Relaxed structures: Pd6AuSn12

One point defect at a time was put into Pd6AuSn12: Pd vacancy; Au-on-Sn antisite (4-fold site). The perfect cell has 38 atoms. Its lattice was held, and the atoms relaxed.

A neutral Pd vacancy in Pd6AuSn12 (R-3), 38-atom cell, relaxed in r2SCAN:
37
Lattice="6.0013 -3.4648 7.3132 -6.0013 -3.4648 7.3132 0 -6.9297 -7.3132" pbc="T T T"
Sn -1.545 -8.896 -2.88
Sn 2.588 -7.21 -2.804
Sn -0.801 -4.524 -2.76
Sn 0.82 -9.226 -0.653
Sn -2.421 -6.518 -0.67
Sn 1.459 -5.018 -0.665
Pd -1.852 -9.099 -0.07
Pd 2.728 -7.402 -0.043
Au -0.066 -0.165 -0.007
Sn 3.492 -9.919 1.126
Sn -4.4 -8.545 1.079
Sn 0.791 -2.468 1.286
Sn -0.991 -4.883 1.696
Sn -1.644 -8.795 2.596
Sn 2.585 -7.388 2.648
Pd -3.139 -4.031 3.428
Pd -0.848 -11.216 3.537
Au 0.038 -6.768 3.52
Pd 4.241 -5.493 3.608
Pd -4.183 -8.199 3.776
Pd 3.376 -9.852 3.87
Pd 1.07 -2.378 3.93
Sn 0.825 -9.254 4.673
Sn -2.391 -6.411 4.736
Sn 1.652 -4.877 4.708
Sn -3.571 -3.952 6.134
Sn -0.815 -11.542 6.244
Sn 4.257 -5.643 6.347
Pd 0.869 -9.613 7.345
Pd -2.826 -6.427 7.407
Pd 1.754 -4.828 7.426
Sn 2.242 -7.39 8.04
Sn -1.597 -8.78 8.071
Sn -0.887 -4.657 8.051
Sn 0.843 -9.25 10.182
Sn -2.402 -6.43 10.24
Sn 1.679 -5.025 10.246

A neutral Pd vacancy in Pd6AuSn12 (R-3), 38-atom cell, relaxed in PBEsol:
37
Lattice="5.9746 -3.4494 7.2578 -5.9746 -3.4494 7.2578 0 -6.8989 -7.2578" pbc="T T T"
Sn -1.512 -8.85 -2.898
Sn 2.567 -7.167 -2.796
Sn -0.779 -4.561 -2.792
Sn -2.405 -6.472 -0.659
Sn 0.815 -9.158 -0.635
Sn 1.423 -4.995 -0.645
Pd -1.852 -9.059 -0.106
Pd 2.719 -7.355 -0.046
Au -0.073 -0.165 -0.021
Sn 3.482 -9.877 1.112
Sn -4.384 -8.525 1.073
Sn 0.794 -2.429 1.286
Sn -0.998 -4.831 1.702
Sn -1.618 -8.729 2.542
Sn 2.571 -7.357 2.628
Pd -3.107 -4.006 3.381
Pd -0.859 -11.147 3.499
Au 0.046 -6.723 3.491
Pd 4.235 -5.502 3.621
Pd -4.14 -8.151 3.745
Pd 3.342 -9.828 3.833
Pd 1.091 -2.382 3.908
Sn 0.813 -9.2 4.649
Sn -2.363 -6.381 4.71
Sn 1.659 -4.867 4.685
Sn -3.576 -3.931 6.066
Sn -0.812 -11.495 6.187
Sn 4.258 -5.675 6.342
Pd 0.856 -9.588 7.305
Pd -2.825 -6.401 7.359
Pd 1.735 -4.79 7.38
Sn -1.591 -8.736 8.015
Sn 2.167 -7.347 7.958
Sn -0.894 -4.636 7.976
Sn 0.847 -9.193 10.136
Sn -2.354 -6.425 10.189
Sn 1.648 -5.016 10.189

A neutral Au-on-Sn antisite (4-fold site) in Pd6AuSn12 (R-3), 38-atom cell, relaxed in r2SCAN:
38
Lattice="6.0013 -3.4648 7.3132 -6.0013 -3.4648 7.3132 0 -6.9297 -7.3132" pbc="T T T"
Sn -1.608 -8.903 -2.886
Sn 2.456 -7.367 -2.839
Au -0.861 -4.47 -2.802
Sn -2.381 -6.436 -0.854
Sn 1.44 -5.024 -0.877
Sn 0.844 -9.21 -0.736
Pd -1.793 -8.993 -0.107
Au 5.978 -10.366 0.003
Pd 2.67 -7.349 0.002
Pd -0.982 -4.318 0.074
Sn 3.447 -9.926 1.035
Sn -4.298 -8.426 0.998
Sn 0.818 -2.408 1.067
Sn -1.622 -8.868 2.574
Sn 2.772 -7.464 2.74
Sn -0.824 -4.545 2.691
Pd -0.91 -11.271 3.572
Au 0.128 -6.98 3.639
Pd 4.236 -5.397 3.563
Pd -3.338 -4.055 3.556
Pd 3.343 -9.989 3.725
Pd -4.148 -8.336 3.688
Pd 0.936 -2.581 3.762
Sn 0.886 -9.406 4.681
Sn -2.462 -6.497 4.679
Sn 1.696 -4.978 4.72
Sn -3.513 -3.947 6.243
Sn -0.904 -11.413 6.274
Sn 4.341 -5.433 6.261
Pd -2.765 -6.428 7.334
Pd 0.877 -9.517 7.361
Pd 1.752 -4.839 7.396
Sn -1.626 -8.766 8.054
Sn 2.361 -7.378 8.084
Sn -0.87 -4.61 8.054
Sn -2.467 -6.431 10.146
Sn 0.79 -9.384 10.222
Sn 1.6 -5.085 10.2

A neutral Au-on-Sn antisite (4-fold site) in Pd6AuSn12 (R-3), 38-atom cell, relaxed in PBEsol:
38
Lattice="5.9746 -3.4494 7.2578 -5.9746 -3.4494 7.2578 0 -6.8989 -7.2578" pbc="T T T"
Sn -1.592 -8.854 -2.877
Sn 2.436 -7.324 -2.83
Au -0.857 -4.441 -2.768
Sn 1.421 -5.007 -0.855
Sn -2.353 -6.416 -0.833
Sn 0.837 -9.158 -0.714
Pd -1.793 -8.968 -0.111
Au 5.944 -10.329 -0.008
Pd 2.664 -7.312 -0.001
Pd -0.987 -4.295 0.075
Sn 3.441 -9.883 1.032
Sn -4.29 -8.411 0.997
Sn 0.805 -2.387 1.071
Sn -1.619 -8.815 2.552
Sn 2.756 -7.432 2.718
Sn -0.815 -4.53 2.674
Pd -0.911 -11.211 3.535
Pd 4.216 -5.379 3.52
Pd -3.317 -4.033 3.52
Au 0.132 -6.95 3.606
Pd 3.338 -9.932 3.707
Pd -4.143 -8.287 3.67
Pd 0.938 -2.571 3.745
Sn 0.884 -9.36 4.646
Sn -2.438 -6.469 4.645
Sn 1.688 -4.962 4.687
Sn -0.896 -11.372 6.22
Sn 4.331 -5.417 6.195
Sn -3.512 -3.936 6.187
Pd 0.887 -9.49 7.31
Pd -2.767 -6.403 7.283
Pd 1.751 -4.813 7.343
Sn -1.602 -8.719 7.972
Sn 2.336 -7.343 8.01
Sn -0.863 -4.604 7.974
Sn -2.449 -6.4 10.079
Sn 1.587 -5.061 10.134
Sn 0.786 -9.334 10.157
